Relaxed structures: ZnGa2O4

In ZnGa2O4, a fraction x of the Zn atoms was replaced by Mn. Every composition used one cell of 14 atoms with 2 of these sites, and the atoms and the lattice relaxed.

ZnGa2O4 (Fd-3m), relaxed in HSE06 (VASP):
{"group": "Fd-3m", "origin": 2, "cell": {"a": 8.352}, "sites": [["Ga", "16d", 0, 0, 0.5], ["O", "32e", 0.012, 0.012, 0.738], ["Zn", "8a", 0.125, 0.125, 0.125]]}

ZnGa2O4 (Fd-3m), relaxed in BEEF-vdW (VASP):
{"group": "Fd-3m", "origin": 2, "cell": {"a": 8.481}, "sites": [["Ga", "16d", 0, 0, 0.5], ["O", "32e", 0.0119, 0.0119, 0.7381], ["Zn", "8a", 0.125, 0.125, 0.125]]}

MnZnGa4O8 (F-43m), spin-polarized, relaxed in PBEsol (VASP):
{"group": "F-43m", "cell": {"a": 8.397}, "sites": [["Ga", "16e", 0.1249, 0.1249, 0.8751], ["Mn", "4c", 0.25, 0.25, 0.25], ["O", "16e", 0.1121, 0.1121, 0.1121], ["O", "16e", 0.1366, 0.1366, 0.6366], ["Zn", "4b", 0, 0, 0.5]]}

MnZnGa4O8 (F-43m), spin-polarized, relaxed in BEEF-vdW (VASP):
{"group": "F-43m", "cell": {"a": 8.528}, "sites": [["Ga", "16e", 0.1248, 0.1248, 0.8752], ["Mn", "4c", 0.25, 0.25, 0.25], ["O", "16e", 0.1116, 0.1116, 0.1116], ["O", "16e", 0.137, 0.137, 0.637], ["Zn", "4b", 0, 0, 0.5]]}

MnGa2O4 (Fd-3m), spin-polarized, not the ground state, relaxed in HSE06 (VASP):
{"group": "Fd-3m", "origin": 2, "cell": {"a": 8.462}, "sites": [["Ga", "16d", 0, 0, 0.5], ["Mn", "8a", 0.125, 0.125, 0.125], ["O", "32e", 0.0141, 0.0141, 0.7359]]}

MnGa2O4 (Fd-3m), spin-polarized, not the ground state, relaxed in r2SCAN (VASP):
{"group": "Fd-3m", "origin": 2, "cell": {"a": 8.459}, "sites": [["Ga", "16d", 0, 0, 0.5], ["Mn", "8a", 0.125, 0.125, 0.125], ["O", "32e", 0.0138, 0.0138, 0.7362]]}

MnGa2O4 (Fd-3m), spin-polarized, not the ground state, relaxed in BEEF-vdW (VASP):
{"group": "Fd-3m", "origin": 2, "cell": {"a": 8.576}, "sites": [["Ga", "16d", 0, 0, 0.5], ["Mn", "8a", 0.125, 0.125, 0.125], ["O", "32e", 0.0135, 0.0135, 0.7365]]}
